Relaxed structures: CdSnAs2

In CdSnAs2, one Sn atom in 8 was replaced by Mg, Ni or Mo. All runs used one cell of 32 atoms, in which the atoms and the lattice relaxed.

Mg substituting for Sn in CdSnAs2 (I-42d), 1 in 8, relaxed in r2SCAN:
{"group": "I-4", "cell": {"a": 8.622, "c": 24.284}, "sites": [["As", "8g", 0.0013, 0.2471, 0.6896], ["As", "8g", 0.0016, 0.255, 0.1857], ["As", "8g", 0.0016, 0.7502, 0.438], ["As", "8g", 0.0035, 0.756, 0.9368], ["Cd", "4e", 0, 0, 0.2458], ["Cd", "4f", 0, 0.5, 0.5035], ["Cd", "8g", 0.2447, 0.7461, 0.624], ["Mg", "2a", 0, 0, 0], ["Sn", "2b", 0, 0, 0.5], ["Sn", "2c", 0, 0.5, 0.25], ["Sn", "2d", 0, 0.5, 0.75], ["Sn", "8g", 0.2456, 0.2522, 0.6244]]}

Mg substituting for Sn in CdSnAs2 (I-42d), 1 in 8, relaxed in PBEsol:
{"group": "I-4", "cell": {"a": 8.566, "c": 24.206}, "sites": [["As", "8g", 0.0001, 0.2517, 0.438], ["As", "8g", 0.0002, 0.7551, 0.6897], ["As", "8g", 0.0004, 0.7463, 0.1854], ["As", "8g", 0.0018, 0.7547, 0.937], ["Cd", "4e", 0, 0, 0.2454], ["Cd", "4f", 0, 0.5, 0.5035], ["Cd", "8g", 0.2439, 0.7464, 0.624], ["Mg", "2a", 0, 0, 0], ["Sn", "2b", 0, 0, 0.5], ["Sn", "2c", 0, 0.5, 0.25], ["Sn", "2d", 0, 0.5, 0.75], ["Sn", "8g", 0.2454, 0.252, 0.6244]]}

Ni substituting for Sn in CdSnAs2 (I-42d), 1 in 8, relaxed in r2SCAN:
{"group": "I-4", "cell": {"a": 8.648, "c": 23.536}, "sites": [["As", "8g", 0.0002, 0.2217, 0.9467], ["As", "8g", 0.0017, 0.2483, 0.1878], ["As", "8g", 0.0019, 0.7488, 0.4383], ["As", "8g", 0.0032, 0.2562, 0.684], ["Cd", "4e", 0, 0, 0.254], ["Cd", "4f", 0, 0.5, 0.5048], ["Cd", "8g", 0.2429, 0.2473, 0.8779], ["Ni", "2a", 0, 0, 0], ["Sn", "2b", 0, 0, 0.5], ["Sn", "2c", 0, 0.5, 0.25], ["Sn", "2d", 0, 0.5, 0.75], ["Sn", "8g", 0.2412, 0.7552, 0.879]]}

Ni substituting for Sn in CdSnAs2 (I-42d), 1 in 8, relaxed in PBEsol:
{"group": "I-4", "cell": {"a": 8.595, "c": 23.451}, "sites": [["As", "8g", 0.0003, 0.7534, 0.1877], ["As", "8g", 0.0008, 0.7463, 0.4385], ["As", "8g", 0.0023, 0.2542, 0.684], ["As", "8g", 0.0033, 0.2209, 0.947], ["Cd", "4e", 0, 0, 0.2538], ["Cd", "4f", 0, 0.5, 0.5057], ["Cd", "8g", 0.2436, 0.2483, 0.8778], ["Ni", "2a", 0, 0, 0], ["Sn", "2b", 0, 0, 0.5], ["Sn", "2c", 0, 0.5, 0.25], ["Sn", "2d", 0, 0.5, 0.75], ["Sn", "8g", 0.24, 0.7554, 0.8793]]}

Mo substituting for Sn in CdSnAs2 (I-42d), 1 in 8, spin-polarized, relaxed in r2SCAN:
{"group": "I-4", "cell": {"a": 8.667, "c": 23.886}, "sites": [["As", "8g", 0.0005, 0.2535, 0.6863], ["As", "8g", 0.0014, 0.7514, 0.4378], ["As", "8g", 0.0017, 0.2512, 0.1877], ["As", "8g", 0.0062, 0.7655, 0.9415], ["Cd", "4e", 0, 0, 0.2512], ["Cd", "4f", 0, 0.5, 0.5013], ["Cd", "8g", 0.2451, 0.2482, 0.8768], ["Mo", "2a", 0, 0, 0], ["Sn", "2b", 0, 0, 0.5], ["Sn", "2c", 0, 0.5, 0.25], ["Sn", "2d", 0, 0.5, 0.75], ["Sn", "8g", 0.2492, 0.2492, 0.1245]]}

Mo substituting for Sn in CdSnAs2 (I-42d), 1 in 8, spin-polarized, relaxed in PBEsol:
{"group": "I-4", "cell": {"a": 8.614, "c": 23.793}, "sites": [["As", "8g", 0.0001, 0.7507, 0.1876], ["As", "8g", 0.0005, 0.2504, 0.4379], ["As", "8g", 0.0018, 0.7481, 0.6861], ["As", "8g", 0.0051, 0.7668, 0.9425], ["Cd", "4e", 0, 0, 0.2511], ["Cd", "4f", 0, 0.5, 0.5015], ["Cd", "8g", 0.244, 0.2481, 0.877], ["Mo", "2a", 0, 0, 0], ["Sn", "2b", 0, 0, 0.5], ["Sn", "2c", 0, 0.5, 0.25], ["Sn", "2d", 0, 0.5, 0.75], ["Sn", "8g", 0.2491, 0.7506, 0.8756]]}
